Na4Co2O5 (P21/c)

The starting structure is that of K4Fe2O5 (P21/c), with Fe replaced by Co, and K replaced by Na.

Method
VASP relaxed the atoms and the lattice in PBE+U, with PBE PAW potentials (O, Na_pv, Co), a 520 eV cutoff, Gaussian smearing of 0.05 eV, U = 3.32 eV on Co d and 4×4×3 k-points along the computed cell's own vectors. r2SCAN was run once at that geometry, with no U, from the same starting spins. The spins are collinear and spin–orbit coupling is left out, so no moment has an orbital part. An atom's moment is the part within a sphere round it, so the atoms' moments needn't add up to the cell's. In a test, such moments on V to Ni lay typically 0.2 to 0.4 μB from measured ordered moments. In a test, a search of spin orders like the one below ended with antiparallel spins for three in four known antiferromagnets, and with parallel ones for seven in eight ferromagnets.

Computing times, on virtual CPUs of a shared Intel Xeon server
Method | k-points | Work | Runs | Total CPU time
PBE+U (VASP) | 4×4×3 | 1 cell of 22 atoms, relaxed | 22 | 27 h
r2SCAN (VASP) | 4×4×3 | 1 cell of 22 atoms, fixed geometry | 1 | 91 min
A total includes any relaxation, mostly from another method's geometry, and further runs for band edges, spin states, other properties or references, whose cells and meshes can differ.

The PBE+U formation energy is against the pure elements, each relaxed by the same method but with no U on Co. It includes the fitted corrections of Wang et al. (2021) that the Materials Project uses: −0.687 eV for each O and −1.638 eV for each Co. In a test on known compounds, such values lay typically 0.05 eV per atom from measured enthalpies, and over 0.18 in one case of ten. It doesn't show whether the crystal is stable against other compounds.

Structure
The crystal is monoclinic (P21/c). Its 22-atom cell in fractional coordinates:
a, b, c = 5.922, 5.766, 9.011 Å; α, β, γ = 90°, 106.8°, 90°
O 0.6131 0.6164 0.2145
O 0.3869 0.3836 0.7855
O 0.1051 0.7349 0.0978
O 0.6131 0.8836 0.7145
O 0.8949 0.2349 0.4022
O 0.5 0 0
O 0.8949 0.2651 0.9022
O 0.3869 0.1164 0.2855
O 0.5 0.5 0.5
O 0.1051 0.7651 0.5978
Na 0.275 0.3786 0.0234
Na 0.0751 0.5795 0.3368
Na 0.725 0.6214 0.9766
Na 0.0751 0.9205 0.8368
Na 0.9249 0.4205 0.6632
Na 0.725 0.8786 0.4766
Na 0.275 0.1214 0.5234
Na 0.9249 0.0795 0.1632
Co 0.3926 0.6329 0.6545
Co 0.3926 0.8671 0.1545
Co 0.6074 0.1329 0.8455
Co 0.6074 0.3671 0.3455

Spin moments in μB, in the same order of atoms:
PBE+U: −0.03 0.03 0.26 −0.03 −0.26 0.00 −0.26 0.03 0.00 0.26 0.00 0.00 0.00 0.00 0.00 0.00 0.00 0.00 2.86 2.86 −2.86 −2.86
r2SCAN: −0.04 0.04 0.29 −0.04 −0.29 0.00 −0.29 0.04 0.00 0.29 0.00 0.00 0.00 0.00 0.00 0.00 0.00 0.00 2.78 2.78 −2.78 −2.78

Results
Property | Method and value
Net spin moment of the 22-atom cell | PBE+U gives 0.00 μB, r2SCAN gives 0.00 μB
Formation energy | PBE+U gives −1.573 eV/atom
Volume | PBE+U gives 13.39 Å³ per atom

In PBE+U the state given has antiparallel spins that cancel, and a gap at the computed k-points. Its spins started with sizes of 0.6 μB on Co. The crystal was first relaxed from a start with parallel spins, and two other patterns of signs were then tried at that geometry. The lower lay 202 meV per atom of Co below the first state, so it was relaxed in its turn and is the one given. The first had parallel spins, with a net moment of 16.00 μB for this cell. An order that wasn't tried may lie lower. The relaxation kept the symmetry of the atoms and their starting spins. Any distortions of under 0.02 Å were then averaged out.